Relaxed structures: YAuCu4

One point defect at a time was put into YAuCu4: Y-on-Cu antisite; Au-on-Cu antisite; Y vacancy. The perfect cell has 24 atoms. Its lattice was held, and the atoms relaxed.

A neutral Y-on-Cu antisite in YAuCu4 (F-43m), 24-atom cell, relaxed in PBE (VASP):
{"group": "R3m", "cell": {"a": 10.108, "c": 12.379}, "sites": [["Au", "3a", 0, 0, 0.245], ["Au", "9b", 0.0005, 0.5002, 0.2493], ["Cu", "9b", 0.0019, 0.501, 0.6244], ["Cu", "9b", 0.0859, 0.1718, 0.8003], ["Cu", "9b", 0.1723, 0.0861, 0.4509], ["Cu", "18c", 0.0844, 0.4159, 0.7919], ["Y", "3a", 0, 0, 0.0016], ["Y", "3a", 0, 0, 0.6244], ["Y", "9b", 0.0162, 0.5081, 0.0011]]}

A neutral Au-on-Cu antisite in YAuCu4 (F-43m), 24-atom cell, relaxed in PBE (VASP):
{"group": "R3m", "cell": {"a": 10.108, "c": 12.379}, "sites": [["Au", "3a", 0, 0, 0.2504], ["Au", "3a", 0, 0, 0.6238], ["Au", "9b", 0.1716, 0.3431, 0.5823], ["Cu", "9b", 0.085, 0.17, 0.7971], ["Cu", "9b", 0.1667, 0.3335, 0.9578], ["Cu", "9b", 0.1678, 0.0839, 0.4528], ["Cu", "18c", 0.0839, 0.4161, 0.7925], ["Y", "3a", 0, 0, 0.0033], ["Y", "9b", 0.1669, 0.3337, 0.3326]]}

A neutral Y vacancy in YAuCu4 (F-43m), 24-atom cell, relaxed in PBE (VASP):
{"group": "P-43m", "cell": {"a": 7.147}, "sites": [["Au", "4e", 0.2491, 0.2491, 0.7509], ["Cu", "4e", 0.3746, 0.3746, 0.3746], ["Cu", "12i", 0.121, 0.121, 0.3692], ["Y", "3c", 0, 0.5, 0.5]]}
